Relaxed structures from a DFT study of Na on Ta's site in LiTaO3 (R3c)

They can include metastable forms and reference structures, such as a clean host or a free molecule. Learned potentials proposed many of the starting structures, and made any amorphous part.

A periodic cell (Li38NaO114Ta37, charge +4), relaxed in r2SCAN:
190
Lattice="7.706 10.3812 4.6005 12.8434 -1.483 -4.6005 -5.1374 11.8642 -4.6005" pbc="T T T"
O 6.128 10.607 -7.657
O 8.479 8.91 -7.373
Li 5.183 9.033 -7.056
Li 10.395 8.823 -6.825
Na 7.879 11.206 -6.509
Ta 10.29 5.874 -6.201
Ta 2.606 10.352 -6.199
Ta 10.248 14.792 -6.159
O 8.049 9.08 -5.963
O 9.129 9.841 -5.361
O 6.755 12.767 -5.411
O 6.714 14.264 -5.385
O 4.326 10.151 -5.282
O 12.165 2.991 -5.215
O 9.274 4.549 -5.215
O 11.954 5.687 -5.246
O 6.807 5.767 -5.248
O 4.577 7.532 -5.189
O 1.6 9.053 -5.195
O 11.799 9.074 -5.208
O -0.91 10.166 -5.214
O 1.958 11.886 -5.223
O 12.198 11.923 -5.216
O 9.283 13.423 -5.205
O 4.068 13.505 -5.239
O 11.909 14.62 -5.219
O 9.627 16.326 -5.189
O 11.841 17.929 -5.219
O 9.72 7.332 -5.137
Li 10.249 2.883 -4.681
Li 2.513 7.364 -4.584
Li 12.839 7.407 -4.567
Li 0.132 11.766 -4.633
Li 5.066 11.924 -4.566
Li 12.788 16.28 -4.614
Li 7.824 7.35 -4.541
Li 10.388 11.953 -4.436
Li 7.779 16.466 -4.44
Ta 7.666 4.503 -3.992
Ta -2.287 13.305 -3.964
Ta 10.225 -0.038 -3.925
Ta 12.799 4.475 -3.868
Ta 0.014 8.903 -3.872
Ta 2.535 13.33 -3.887
Ta 12.837 13.372 -3.868
Ta 15.373 17.7 -3.926
Ta 10.277 17.803 -3.884
Ta 10.291 8.81 -3.841
Ta 4.96 8.932 -3.791
O 13.742 0.513 -3.719
Ta 7.804 13.353 -3.734
O 10.779 1.617 -3.079
O 6.016 4.286 -2.962
O 6.159 7.665 -3.003
O 10.86 10.438 -2.996
O 16.007 10.425 -2.952
O 5.825 10.475 -3.036
O 16.283 13.147 -2.981
O 6.17 16.447 -2.958
O 8.573 -0.226 -2.942
O 5.754 1.534 -2.939
O 3.545 3.117 -2.915
O 8.54 3.09 -2.93
O 13.863 3.184 -2.91
O 11.19 4.23 -2.864
O 3.202 6.016 -2.94
O 8.326 5.959 -2.938
O 13.479 5.979 -2.916
O 11.271 7.528 -2.884
O 1.007 7.563 -2.914
O -1.634 8.642 -2.913
O 8.613 8.663 -2.938
O 13.749 8.678 -2.921
O 0.615 10.437 -2.912
O 8.688 11.931 -2.93
O 3.584 12.03 -2.945
O 13.806 12.019 -2.948
O 0.876 13.121 -2.941
O 11.174 13.134 -2.925
O 6.123 13.176 -2.858
O -1.88 14.852 -2.915
O 3.2 14.865 -2.92
O 8.403 14.933 -2.942
O 13.473 14.921 -2.922
O 16.41 16.445 -2.91
O 1.006 16.48 -2.941
O 11.294 16.496 -2.892
O 3.481 17.584 -2.931
O 8.633 17.599 -2.916
O 13.798 17.675 -2.856
O 10.94 19.32 -2.923
O 3.416 8.773 -2.847
O -1.636 11.981 -2.836
Li 12.646 1.78 -2.611
Li 5.141 14.825 -2.354
Li 7.603 1.381 -2.279
Li -0.011 5.926 -2.261
Li 15.407 5.894 -2.266
Li 5.124 6.01 -2.29
Li 12.833 10.367 -2.296
Li 15.385 14.806 -2.324
Li 7.695 19.279 -2.257
Li 10.26 5.921 -2.222
Li 7.69 10.319 -2.249
Li 2.51 10.44 -2.194
Li 0.002 14.848 -2.233
Li 10.305 14.846 -2.226
Ta 10.021 2.955 -1.741
Ta 5.188 3.066 -1.658
Ta 7.697 7.408 -1.582
Ta 12.858 7.413 -1.562
Ta 17.975 7.401 -1.568
Ta 5.135 11.861 -1.586
Ta 15.369 11.862 -1.601
Ta 2.536 16.284 -1.647
Ta 7.682 16.336 -1.551
Ta 12.817 16.349 -1.593
Ta 5.141 20.784 -1.565
Ta 2.501 7.367 -1.531
Ta 10.295 11.838 -1.547
Ta 0.01 11.871 -1.538
O 19.416 10.525 -0.763
O 4.186 1.624 -0.678
O 6.655 6.089 -0.672
O 17.258 8.925 -0.67
O 17.008 11.675 -0.717
O 4.475 13.39 -0.659
O 14.715 13.42 -0.67
O 4.212 16.148 -0.654
O 1.949 0.062 -0.582
O 6.76 2.761 -0.623
O 4.452 4.48 -0.62
O 9.65 4.462 -0.633
O 1.555 6.041 -0.597
O 11.846 6.094 -0.6
O 4.197 7.203 -0.632
O 9.34 7.18 -0.63
O 14.504 7.197 -0.612
O 1.892 8.921 -0.604
O 7.069 8.938 -0.619
O 12.191 8.935 -0.613
O 4.128 10.536 -0.639
O 9.284 10.533 -0.597
O 14.382 10.534 -0.628
O 1.646 11.636 -0.63
O 6.778 11.63 -0.625
O 11.921 11.636 -0.624
O 9.635 13.389 -0.628
O 1.55 15.005 -0.63
O 6.697 14.99 -0.635
O 11.842 15.039 -0.6
O 9.332 16.088 -0.608
O 1.913 17.829 -0.595
O 7.051 17.858 -0.621
O 1.64 20.555 -0.588
O 4.125 19.504 -0.534
O 1.407 2.708 -0.334
Li 20.462 8.977 -0.058
Li 7.688 13.333 -0.064
Li 7.685 4.468 0.023
Li 15.393 8.898 0.012
Li 2.545 13.322 0.041
Li 12.823 13.328 -0.019
Li 5.146 17.849 0.029
Li 5.135 8.895 0.051
Li 10.269 8.889 0.054
Li 2.547 4.492 0.165
Ta 5.042 14.886 0.629
Ta 5.101 5.945 0.711
Ta 10.277 5.929 0.721
Ta 2.569 10.345 0.736
Ta 7.692 10.373 0.733
Ta 12.868 10.351 0.73
Ta 10.266 14.841 0.736
O 6.061 13.489 1.599
O 3.486 5.693 1.69
O 5.775 7.448 1.681
O 10.89 7.44 1.712
O 3.571 9.029 1.67
O 13.852 9.035 1.704
O 8.708 9.067 1.706
O 6.049 10.149 1.678
O 11.2 10.15 1.681
O 8.344 11.92 1.693
O 8.646 14.595 1.746
O 5.787 16.311 1.67
Li 10.28 11.818 2.083
Li 7.697 7.437 2.28
Li 5.044 11.817 2.311
Ta 7.47 13.364 2.877

A periodic cell (Li38NaO114Ta37, charge -1, atomic moments summing to 0.8 μB), relaxed in r2SCAN:
190
Lattice="7.706 10.3812 4.6005 12.8434 -1.483 -4.6005 -5.1374 11.8642 -4.6005" pbc="T T T"
Li 7.703 10.381 -9.03
O 5.914 10.417 -7.74
O 8.608 11.898 -7.702
O 8.466 8.938 -7.642
Li 5.083 8.876 -7.014
Li 10.266 8.882 -7.007
Li 7.668 13.305 -6.814
Na 7.526 10.612 -6.445
Ta 10.278 5.918 -6.181
Ta 2.596 10.408 -6.198
Ta 10.274 14.825 -6.178
O 12.214 3.024 -5.212
O 9.283 4.6 -5.208
O 6.827 5.732 -5.219
O 11.951 5.722 -5.227
O 4.653 7.567 -5.224
O 1.611 9.091 -5.193
O 11.704 9.132 -5.218
O -0.918 10.185 -5.221
O 4.302 10.169 -5.248
O 1.943 11.913 -5.208
O 12.174 11.953 -5.219
O 6.901 12.169 -5.157
O 4.133 13.525 -5.188
O 9.287 13.539 -5.188
O 11.929 14.665 -5.207
O 6.796 14.765 -5.18
O 9.656 16.393 -5.219
O 11.852 17.993 -5.203
O 9.676 7.421 -5.145
O 7.569 9.106 -4.921
O 8.7 9.82 -4.874
Li 2.561 7.413 -4.591
Li 12.848 7.417 -4.579
Li -0.004 11.871 -4.581
Li 5.129 11.873 -4.591
Li 12.874 16.365 -4.573
Li 10.282 2.952 -4.55
Li 7.749 16.323 -4.516
Li 7.814 7.23 -4.427
Li 10.321 12.045 -4.42
Ta 10.263 -0.005 -3.892
Ta 7.712 4.417 -3.856
Ta -0.001 8.883 -3.903
Ta 7.626 13.297 -3.924
Ta -2.615 13.399 -3.888
Ta 2.562 13.365 -3.868
Ta 12.856 13.375 -3.889
Ta 10.274 17.791 -3.867
Ta 15.468 17.864 -3.863
Ta 12.815 4.446 -3.849
Ta 10.326 8.787 -3.775
Ta 5.025 8.942 -3.794
O 10.875 10.45 -2.986
O 8.579 -0.164 -2.932
O 5.782 1.543 -2.943
O 10.903 1.543 -2.903
O 8.704 3.121 -2.897
O 13.837 3.145 -2.894
O 3.589 3.155 -2.949
O 6.058 4.264 -2.925
O 11.171 4.253 -2.92
O 3.232 6.036 -2.934
O 8.329 5.979 -2.905
O 13.502 5.971 -2.899
O 11.288 7.474 -2.874
O 1.021 7.586 -2.909
O 6.171 7.652 -2.942
O -1.634 8.683 -2.913
O 13.73 8.678 -2.939
O 3.458 8.765 -2.884
O 0.593 10.445 -2.907
O 16.018 10.448 -2.946
O 5.809 10.462 -2.943
O 3.558 12.028 -2.911
O 8.718 12.042 -2.919
O 13.83 12.04 -2.934
O -1.623 12.056 -2.89
O 0.897 13.154 -2.917
O 11.201 13.161 -2.921
O 16.315 13.166 -2.918
O -1.89 14.935 -2.934
O 3.206 14.882 -2.917
O 13.509 14.903 -2.909
O 8.357 14.953 -2.912
O 0.993 16.482 -2.919
O 6.118 16.488 -2.869
O 11.297 16.515 -2.886
O 16.439 16.476 -2.908
O 3.48 17.587 -2.913
O 8.627 17.63 -2.92
O 13.79 17.616 -2.914
O 10.905 19.349 -2.923
O 6.043 13.219 -2.801
O 8.748 8.651 -2.705
Li 7.698 1.497 -2.255
Li -0.012 5.935 -2.261
Li 5.147 5.95 -2.258
Li 15.43 5.932 -2.253
Li 7.726 10.386 -2.265
Li 12.834 10.392 -2.276
Li 15.437 14.848 -2.258
Li -0.003 14.857 -2.274
Li 10.268 14.857 -2.281
Li 7.702 19.281 -2.252
Li 10.242 5.879 -2.196
Li 2.495 10.443 -2.212
Li 5.116 14.868 -2.226
Ta 0.015 2.973 -1.576
Ta 5.129 2.98 -1.574
Ta 17.978 7.454 -1.571
Ta -0.055 11.898 -1.606
Ta 5.134 11.906 -1.574
Ta 10.253 11.886 -1.575
Ta 15.401 11.88 -1.581
Ta 2.562 16.344 -1.564
Ta 7.726 16.264 -1.606
Ta 12.912 16.334 -1.589
Ta 5.134 20.776 -1.581
Ta 10.304 2.953 -1.544
Ta 2.531 7.379 -1.534
Ta 7.699 7.42 -1.525
Ta 12.885 7.398 -1.539
O 4.168 1.643 -0.657
O 1.715 2.813 -0.721
O 17.266 9.01 -0.729
O 17.041 11.701 -0.665
O 4.147 19.411 -0.671
O 1.946 0.069 -0.645
O 6.788 2.763 -0.624
O 4.481 4.512 -0.624
O 9.628 4.514 -0.625
O 1.579 6.065 -0.593
O 6.682 6.071 -0.619
O 11.865 6.093 -0.579
O 4.216 7.228 -0.637
O 9.335 7.191 -0.564
O 14.525 7.241 -0.612
O 1.902 8.939 -0.622
O 7.032 8.943 -0.585
O 12.199 8.94 -0.632
O 14.399 10.542 -0.633
O 4.104 10.559 -0.626
O 9.265 10.559 -0.618
O 19.537 10.579 -0.639
O 1.581 11.641 -0.623
O 11.916 11.647 -0.647
O 6.773 11.655 -0.614
O 4.461 13.39 -0.578
O 9.643 13.42 -0.616
O 14.744 13.406 -0.617
O 1.559 14.99 -0.623
O 6.701 15.006 -0.592
O 11.86 15.06 -0.614
O 4.217 16.105 -0.619
O 9.376 16.134 -0.616
O 1.913 17.844 -0.635
O 7.095 17.869 -0.623
O 1.648 20.556 -0.649
Li 7.71 4.448 0.041
Li 15.42 8.924 0.029
Li 2.535 13.338 0.041
Li 7.7 13.359 0.044
Li 12.823 13.365 0.036
Li 5.16 17.795 0.014
Li 2.588 4.445 0.059
Li 5.111 8.915 0.065
Li 10.274 8.898 0.05
Ta 5.13 5.944 0.733
Ta 10.277 5.93 0.745
Ta 2.557 10.386 0.717
Ta 7.698 10.393 0.731
Ta 12.848 10.39 0.718
Ta 5.128 14.835 0.734
Ta 10.278 14.869 0.721
O 3.48 5.755 1.678
O 5.765 7.483 1.668
O 10.926 7.476 1.672
O 3.557 9.058 1.66
O 8.706 9.07 1.677
O 13.843 9.07 1.702
O 6.05 10.2 1.675
O 11.194 10.18 1.658
O 8.351 11.934 1.664
O 6.144 13.521 1.677
O 8.631 14.663 1.663
O 5.791 16.358 1.693
Li 5.112 11.883 2.336
Li 10.287 11.886 2.333
Li 7.689 7.426 2.36

A periodic cell (Li38NaO114Ta37, charge +1, atomic moments summing to 0.9 μB), relaxed in r2SCAN:
190
Lattice="7.706 10.3812 4.6005 12.8434 -1.483 -4.6005 -5.1374 11.8642 -4.6005" pbc="T T T"
Li 7.642 10.491 -9.093
O 5.981 10.419 -7.745
O 8.609 11.803 -7.661
O 8.605 8.846 -7.448
Li 5.067 8.897 -7.082
Li 10.597 8.896 -6.968
Li 7.703 13.337 -6.844
Na 7.386 10.765 -6.267
Ta 10.299 5.849 -6.19
Ta 2.585 10.376 -6.22
Ta 10.258 14.815 -6.182
O 8.335 8.864 -6.109
O 9.2 9.767 -5.511
O 4.312 10.146 -5.27
O 12.208 3.009 -5.212
O 9.275 4.548 -5.235
O 6.828 5.729 -5.227
O 11.97 5.687 -5.247
O 4.605 7.546 -5.215
O 1.622 9.078 -5.187
O 11.772 9.082 -5.239
O -0.933 10.176 -5.205
O 1.939 11.9 -5.204
O 12.18 11.93 -5.201
O 4.127 13.533 -5.198
O 9.262 13.532 -5.198
O 11.915 14.623 -5.22
O 6.79 14.803 -5.159
O 9.662 16.391 -5.221
O 11.87 17.981 -5.198
O 9.717 7.294 -5.086
O 6.795 12.245 -5.077
Li 2.527 7.375 -4.595
Li 12.864 7.389 -4.597
Li -0.037 11.861 -4.568
Li 5.059 11.873 -4.553
Li 12.723 16.275 -4.592
Li 10.28 2.933 -4.543
Li 7.745 16.346 -4.517
Li 7.845 7.183 -4.393
Li 10.328 12.066 -4.426
Ta 15.336 17.585 -4.053
Ta 10.272 -0.005 -3.879
Ta 7.709 4.394 -3.862
Ta 12.814 4.436 -3.851
Ta 0.02 8.873 -3.89
Ta 2.549 13.312 -3.921
Ta 7.628 13.336 -3.885
Ta -2.614 13.381 -3.878
Ta 12.864 13.37 -3.877
Ta 10.265 17.786 -3.877
Ta 10.34 8.79 -3.822
Ta 4.944 8.933 -3.782
O 6.164 7.663 -3.021
O 8.607 8.697 -2.995
O 5.791 10.447 -2.972
O 10.859 10.434 -3.005
O 1.011 16.475 -2.958
O 8.597 -0.179 -2.92
O 5.78 1.54 -2.94
O 10.92 1.537 -2.895
O 8.707 3.115 -2.899
O 13.829 3.128 -2.894
O 3.586 3.15 -2.947
O 6.058 4.253 -2.922
O 11.167 4.25 -2.923
O 3.227 6.029 -2.933
O 8.327 5.972 -2.928
O 13.478 5.97 -2.902
O 11.273 7.518 -2.861
O 1.013 7.562 -2.901
O -1.622 8.649 -2.913
O 13.742 8.681 -2.922
O 3.396 8.775 -2.851
O 0.605 10.436 -2.908
O 16.024 10.433 -2.928
O 3.578 12.026 -2.934
O 8.721 12.036 -2.938
O 13.839 12.032 -2.934
O -1.55 12.07 -2.922
O 0.93 13.165 -2.895
O 11.209 13.154 -2.918
O 16.311 13.157 -2.915
O -1.911 14.93 -2.938
O 3.243 14.861 -2.928
O 13.502 14.919 -2.926
O 8.363 14.979 -2.911
O 6.113 16.516 -2.879
O 11.323 16.522 -2.907
O 16.423 16.48 -2.916
O 3.466 17.608 -2.913
O 8.634 17.637 -2.917
O 13.842 17.668 -2.866
O 10.906 19.355 -2.936
O 6.068 13.24 -2.735
Li 7.705 1.498 -2.286
Li -0.011 5.913 -2.271
Li 5.153 5.944 -2.275
Li 15.426 5.924 -2.263
Li 7.704 10.39 -2.298
Li 12.834 10.392 -2.274
Li -0.03 14.864 -2.285
Li 10.267 14.862 -2.281
Li 7.673 19.269 -2.252
Li 10.234 5.883 -2.215
Li 2.493 10.449 -2.181
Li 15.42 14.812 -2.217
Li 5.169 14.868 -2.23
Ta 2.605 16.212 -1.673
Ta 0.013 2.973 -1.583
Ta 5.122 2.971 -1.574
Ta 7.7 7.439 -1.586
Ta 17.985 7.442 -1.566
Ta -0.01 11.908 -1.587
Ta 5.138 11.893 -1.575
Ta 10.248 11.883 -1.579
Ta 15.409 11.866 -1.573
Ta 7.721 16.279 -1.594
Ta 12.894 16.331 -1.564
Ta 5.138 20.791 -1.576
Ta 10.316 2.96 -1.539
Ta 2.518 7.364 -1.52
Ta 12.89 7.41 -1.54
O 4.146 1.639 -0.664
O 1.694 2.79 -0.695
O 6.676 6.125 -0.67
O 17.291 8.989 -0.714
O 1.91 0.047 -0.609
O 6.784 2.757 -0.619
O 4.491 4.511 -0.627
O 9.612 4.528 -0.634
O 1.587 6.04 -0.576
O 11.854 6.112 -0.58
O 4.213 7.23 -0.633
O 9.339 7.233 -0.636
O 14.532 7.234 -0.617
O 1.9 8.916 -0.589
O 12.199 8.937 -0.611
O 7.055 8.961 -0.638
O 4.106 10.547 -0.623
O 9.273 10.539 -0.635
O 14.399 10.537 -0.619
O 19.53 10.576 -0.648
O 1.62 11.636 -0.619
O 6.775 11.645 -0.617
O 11.911 11.632 -0.647
O 17.047 11.684 -0.649
O 4.445 13.374 -0.577
O 9.643 13.412 -0.62
O 14.736 13.396 -0.621
O 1.557 14.984 -0.644
O 6.682 15.016 -0.607
O 11.862 15.05 -0.611
O 4.197 16.112 -0.625
O 9.372 16.126 -0.614
O 1.834 17.767 -0.63
O 7.103 17.881 -0.633
O 4.12 19.457 -0.58
O 1.676 20.545 -0.599
Li 7.687 4.473 -0.059
Li 15.428 8.92 0.017
Li 7.694 13.36 0.029
Li 12.821 13.352 0.041
Li 5.205 17.797 0.017
Li 2.592 4.425 0.063
Li 5.133 8.915 0.055
Li 10.277 8.9 0.058
Li 2.539 13.324 0.069
Ta 5.122 5.949 0.721
Ta 10.27 5.935 0.725
Ta 2.572 10.37 0.731
Ta 7.711 10.396 0.72
Ta 12.845 10.392 0.718
Ta 5.115 14.801 0.724
Ta 10.273 14.863 0.727
O 3.492 5.75 1.683
O 5.789 7.471 1.674
O 10.888 7.476 1.685
O 3.58 9.048 1.678
O 8.712 9.067 1.673
O 13.842 9.065 1.712
O 6.07 10.174 1.679
O 11.195 10.179 1.688
O 8.359 11.928 1.66
O 6.146 13.509 1.664
O 8.627 14.657 1.666
O 5.793 16.336 1.666
Li 7.7 7.459 2.198
Li 5.13 11.866 2.348
Li 10.287 11.902 2.338

A periodic cell (Li38NaO114Ta37, charge +3, atomic moments summing to 0.9 μB), relaxed in r2SCAN:
190
Lattice="7.706 10.3812 4.6005 12.8434 -1.483 -4.6005 -5.1374 11.8642 -4.6005" pbc="T T T"
Li 7.638 10.493 -8.967
O 6.02 10.495 -7.652
O 8.599 11.751 -7.587
O 8.606 8.86 -7.421
Li 5.1 8.93 -7.075
Li 7.648 13.381 -7.141
Li 10.563 8.88 -6.908
Ta 10.287 5.868 -6.182
Ta 2.6 10.369 -6.197
Ta 10.251 14.809 -6.163
O 8.211 9.034 -6.135
Na 7.245 10.996 -5.988
O 9.114 9.848 -5.482
O 4.332 10.184 -5.273
O 6.74 12.899 -5.324
O 4.06 13.503 -5.258
O 6.691 14.381 -5.274
O 12.215 3.005 -5.21
O 9.274 4.562 -5.227
O 11.95 5.693 -5.224
O 6.818 5.765 -5.235
O 4.61 7.569 -5.223
O 1.614 9.06 -5.19
O 11.769 9.09 -5.233
O -0.927 10.163 -5.205
O 1.916 11.884 -5.2
O 12.187 11.937 -5.202
O 11.911 14.622 -5.212
O 9.629 16.374 -5.199
O 11.855 17.968 -5.211
O 9.689 7.354 -5.138
O 9.286 13.514 -5.124
Li 10.282 2.894 -4.701
Li 2.529 7.377 -4.574
Li 12.867 7.4 -4.597
Li -0.059 11.866 -4.568
Li 12.736 16.275 -4.625
Li 5.002 11.977 -4.479
Li 7.846 7.243 -4.398
Li 10.383 12.011 -4.439
Li 7.788 16.461 -4.437
Ta 15.334 17.59 -4.053
Ta 10.24 -0.04 -3.911
Ta 7.615 4.468 -3.941
Ta 0.029 8.914 -3.857
Ta 2.518 13.315 -3.919
Ta 12.859 13.374 -3.87
Ta 10.276 17.803 -3.884
Ta 12.809 4.445 -3.847
Ta 10.332 8.781 -3.826
Ta 4.965 8.93 -3.789
Ta -2.637 13.357 -3.839
Ta 7.831 13.401 -3.677
O 5.865 10.489 -3.084
O 10.839 1.583 -3.025
O 6.169 7.666 -3.007
O 8.617 8.674 -2.974
O 10.864 10.43 -2.999
O 3.612 12.042 -2.956
O 16.317 13.139 -2.951
O 1.017 16.474 -2.953
O 8.574 -0.2 -2.936
O 5.755 1.528 -2.928
O 3.571 3.141 -2.946
O 8.579 3.08 -2.947
O 13.825 3.128 -2.884
O 11.176 4.239 -2.882
O 6.024 4.258 -2.943
O 3.215 6.024 -2.939
O 8.324 5.958 -2.935
O 13.484 5.968 -2.9
O 11.272 7.517 -2.866
O 1.016 7.567 -2.904
O -1.608 8.656 -2.895
O 13.746 8.672 -2.931
O 0.628 10.444 -2.899
O 16.019 10.429 -2.948
O 8.702 11.926 -2.949
O -1.55 12.049 -2.91
O 13.825 12.023 -2.94
O 11.195 13.137 -2.919
O 0.916 13.163 -2.895
O 3.241 14.85 -2.937
O -1.939 14.91 -2.905
O 13.498 14.924 -2.923
O 8.447 14.976 -2.901
O 6.186 16.453 -2.949
O 11.317 16.516 -2.906
O 16.422 16.476 -2.928
O 3.496 17.571 -2.926
O 8.635 17.627 -2.912
O 13.829 17.669 -2.877
O 10.92 19.339 -2.92
O 3.423 8.784 -2.844
O 6.146 13.201 -2.797
Li 7.607 1.421 -2.292
Li -0.016 5.915 -2.261
Li 5.129 5.947 -2.256
Li 15.427 5.917 -2.268
Li 12.85 10.372 -2.287
Li 5.182 14.839 -2.255
Li 15.429 14.798 -2.287
Li -0.039 14.867 -2.279
Li 10.249 5.896 -2.213
Li 7.707 10.32 -2.224
Li 2.51 10.458 -2.185
Li 10.346 14.866 -2.208
Li 7.686 19.295 -2.245
Ta 10.053 2.952 -1.741
Ta 2.607 16.198 -1.668
Ta 0.008 2.957 -1.576
Ta 5.094 2.961 -1.563
Ta 7.704 7.412 -1.575
Ta 18.001 7.423 -1.576
Ta -0.013 11.914 -1.571
Ta 5.152 11.87 -1.577
Ta 15.39 11.856 -1.591
Ta 12.859 16.352 -1.598
Ta 5.132 20.792 -1.56
Ta 2.519 7.36 -1.521
Ta 12.893 7.409 -1.547
Ta 10.307 11.845 -1.545
Ta 7.699 16.36 -1.533
O 6.675 6.108 -0.658
O 17.292 8.964 -0.697
O 17.03 11.667 -0.693
O 14.723 13.413 -0.662
O 1.907 0.036 -0.589
O 4.121 1.644 -0.645
O 1.664 2.769 -0.649
O 6.763 2.757 -0.618
O 4.476 4.505 -0.614
O 9.657 4.471 -0.645
O 1.578 6.046 -0.57
O 11.866 6.092 -0.596
O 4.211 7.212 -0.629
O 9.351 7.185 -0.634
O 14.528 7.231 -0.608
O 1.906 8.92 -0.599
O 7.075 8.947 -0.634
O 12.197 8.934 -0.615
O 4.135 10.538 -0.646
O 9.292 10.527 -0.619
O 14.391 10.537 -0.62
O 19.528 10.561 -0.642
O 1.632 11.633 -0.63
O 6.795 11.623 -0.631
O 11.933 11.636 -0.628
O 4.496 13.373 -0.625
O 9.645 13.398 -0.646
O 1.562 14.982 -0.632
O 6.708 15.011 -0.625
O 11.852 15.062 -0.624
O 4.216 16.106 -0.639
O 9.36 16.127 -0.615
O 1.852 17.77 -0.638
O 7.057 17.875 -0.611
O 4.119 19.457 -0.569
O 1.659 20.558 -0.573
Li 7.677 4.468 -0.013
Li 15.418 8.919 0.021
Li 5.16 17.805 0.045
Li 2.567 4.413 0.076
Li 5.144 8.891 0.055
Li 10.275 8.882 0.068
Li 2.557 13.318 0.053
Li 7.703 13.347 0.061
Li 12.819 13.345 0.051
Ta 5.109 5.932 0.728
Ta 10.295 5.925 0.726
Ta 2.571 10.357 0.725
Ta 7.719 10.385 0.734
Ta 12.857 10.358 0.741
Ta 5.127 14.81 0.718
Ta 10.265 14.851 0.729
O 3.49 5.732 1.711
O 10.899 7.442 1.699
O 5.789 7.462 1.679
O 8.719 9.047 1.675
O 13.85 9.045 1.713
O 3.586 9.05 1.671
O 6.074 10.165 1.679
O 11.195 10.158 1.692
O 8.365 11.92 1.663
O 6.149 13.507 1.658
O 8.627 14.641 1.668
O 5.786 16.337 1.675
Li 7.716 7.42 2.156
Li 5.118 11.868 2.324
Li 10.283 11.885 2.358

A periodic cell (Li16NaO48Ta15), relaxed in r2SCAN:
80
Lattice="5.1374 -8.8982 0 -5.1374 -8.8982 0 -5.1374 -2.9661 -9.201" pbc="T T T"
Li -7.67 -16.301 -9.151
Li -2.75 -16.423 -9.142
Li -0.097 -11.837 -9.13
Ta -5.312 -6.22 -8.731
Ta -7.502 -10.397 -8.606
Ta -5.094 -14.835 -8.492
Ta -2.54 -10.409 -8.471
O -1.617 -11.788 -7.718
O -4.132 -16.207 -7.553
O -6.76 -15.049 -7.566
O -6.51 -11.716 -7.624
O -1.654 -15.047 -7.518
O -4.426 -13.333 -7.515
O -4.18 -10.538 -7.485
O -7.083 -8.885 -7.528
O -1.916 -8.817 -7.523
O -4.174 -7.181 -7.538
O -3.962 -19.832 -7.326
Li -7.332 -13.379 -6.885
Li -2.457 -13.35 -6.909
Li -5.132 -8.869 -6.817
Li -0.022 -9.071 -6.738
O -3.689 -3.299 -6.638
Ta -2.636 -16.31 -6.161
Ta -5.054 -11.846 -6.196
Ta -2.528 -7.397 -6.211
Na -0.471 -11.798 -5.925
O -6.142 -13.143 -5.265
O -3.217 -5.766 -5.343
O -3.628 -17.654 -5.238
O -3.344 -14.851 -5.189
O -3.436 -12.073 -5.213
O -5.735 -10.342 -5.212
O -0.933 -9.985 -5.172
O -3.605 -8.652 -5.232
O -6.111 -7.663 -5.221
O -0.968 -7.453 -5.155
O -3.456 -2.983 -5.226
O -1.116 -13.563 -5.133
Li -5.073 -6.015 -4.721
Li -2.531 -19.189 -4.602
Li -5.169 -14.757 -4.616
Li -2.67 -10.336 -4.542
Ta -2.472 -13.404 -3.932
Ta -0.099 -8.971 -3.918
Ta -5.141 -8.874 -3.893
Ta -2.585 -4.488 -3.908
O -4.487 -7.34 -2.952
O -1.607 -5.783 -2.962
O -1.962 -2.908 -2.979
O -1.642 -18.021 -2.922
O 0.919 -13.562 -2.926
O -4.306 -13.526 -2.935
O -1.948 -11.843 -2.885
O -4.114 -10.196 -2.942
O 0.969 -10.245 -2.922
O 0.696 -7.354 -2.946
O -1.653 -14.726 -2.772
O -1.661 -9.053 -2.768
Li -5.151 -11.814 -2.649
Li -0.018 -11.884 -2.269
Li -2.587 -7.387 -2.321
Li 2.582 -7.486 -2.237
Ta 0.15 -5.999 -1.769
Ta -0.049 -14.841 -1.6
Ta -2.571 -10.391 -1.566
Ta 2.532 -10.379 -1.614
O 1.895 -8.829 -0.695
O -0.965 -7.298 -0.698
O -0.994 -16.168 -0.61
O -0.61 -13.298 -0.63
O 1.578 -11.729 -0.635
O -0.922 -10.618 -0.607
O 1.632 -6.091 -0.62
O -0.834 -4.555 -0.636
O -0.948 -1.718 -0.588
O -3.643 -11.677 -0.546
O -3.252 -8.918 -0.533
O -3.546 -6.245 -0.55
Li 0.03 -8.934 -0.014
